Relaxed structures: SnGe2SiSe8

In SnGe2SiSe8, every Se atom was replaced by O, S or Te. Each began in the structure of SnGe2SiSe8, and the atoms and the lattice relaxed within its symmetry.

SnGe2SiSe8 (P-4), relaxed in HISS:
{"group": "P-4", "cell": {"a": 5.944, "c": 9.667}, "sites": [["Ge", "2g", 0, 0.5, 0.2632], ["Se", "4h", 0.2285, 0.2447, 0.3866], ["Se", "4h", 0.2333, 0.7426, 0.1373], ["Si", "1b", 0, 0, 0.5], ["Sn", "1c", 0.5, 0.5, 0]]}

SnGe2SiO8 (P-4), relaxed in HISS:
{"group": "P-4", "cell": {"a": 5.158, "c": 7.918}, "sites": [["Ge", "2g", 0, 0.5, 0.2728], ["O", "4h", 0.1105, 0.2411, 0.3911], ["O", "4h", 0.2381, 0.6307, 0.1468], ["Si", "1b", 0, 0, 0.5], ["Sn", "1c", 0.5, 0.5, 0]]}

SnGe2SiO8 (P-4), relaxed in HSE06:
{"group": "P-4", "cell": {"a": 5.135, "c": 7.925}, "sites": [["Ge", "2g", 0, 0.5, 0.2728], ["O", "4h", 0.1195, 0.2407, 0.3913], ["O", "4h", 0.2375, 0.6414, 0.1469], ["Si", "1b", 0, 0, 0.5], ["Sn", "1c", 0.5, 0.5, 0]]}

SnGe2SiS8 (P-4), relaxed in HISS:
{"group": "P-4", "cell": {"a": 5.67, "c": 9.186}, "sites": [["Ge", "2g", 0, 0.5, 0.2651], ["S", "4h", 0.2187, 0.244, 0.3877], ["S", "4h", 0.2329, 0.7333, 0.139], ["Si", "1b", 0, 0, 0.5], ["Sn", "1c", 0.5, 0.5, 0]]}

SnGe2SiS8 (P-4), relaxed in HSE06:
{"group": "P-4", "cell": {"a": 5.743, "c": 9.208}, "sites": [["Ge", "2g", 0, 0.5, 0.2653], ["S", "4h", 0.217, 0.2434, 0.388], ["S", "4h", 0.233, 0.732, 0.1393], ["Si", "1b", 0, 0, 0.5], ["Sn", "1c", 0.5, 0.5, 0]]}

SnGe2SiTe8 (P-4), relaxed in HISS (doubtful: it relaxed to a cell whose proportions differ from the given one's by over 8%):
{"group": "P-4", "cell": {"a": 6.424, "c": 10.499}, "sites": [["Ge", "2g", 0, 0.5, 0.2612], ["Si", "1b", 0, 0, 0.5], ["Sn", "1c", 0.5, 0.5, 0], ["Te", "4h", 0.2339, 0.7501, 0.1354], ["Te", "4h", 0.2369, 0.2461, 0.3853]]}

SnGe2SiTe8 (P-4), relaxed in HSE06 (doubtful: it relaxed to a cell whose proportions differ from the given one's by over 8%):
{"group": "P-4", "cell": {"a": 6.521, "c": 10.472}, "sites": [["Ge", "2g", 0, 0.5, 0.2615], ["Si", "1b", 0, 0, 0.5], ["Sn", "1c", 0.5, 0.5, 0], ["Te", "4h", 0.2341, 0.2453, 0.3855], ["Te", "4h", 0.2342, 0.7474, 0.1357]]}

SnGe2SiS8 (P-4), held on the lattice of SnGe2SiSe8, relaxed in HISS:
{"group": "P-4", "cell": {"a": 5.945, "c": 9.666}, "sites": [["Ge", "2g", 0, 0.5, 0.2656], ["S", "4h", 0.1931, 0.2445, 0.3882], ["S", "4h", 0.2362, 0.7061, 0.1408], ["Si", "1b", 0, 0, 0.5], ["Sn", "1c", 0.5, 0.5, 0]]}

SnGe2SiS8 (P-4), held on the lattice of SnGe2SiSe8, relaxed in HSE06:
{"group": "P-4", "cell": {"a": 6.029, "c": 9.682}, "sites": [["Ge", "2g", 0, 0.5, 0.2658], ["S", "4h", 0.1911, 0.2439, 0.3886], ["S", "4h", 0.2361, 0.7046, 0.1411], ["Si", "1b", 0, 0, 0.5], ["Sn", "1c", 0.5, 0.5, 0]]}
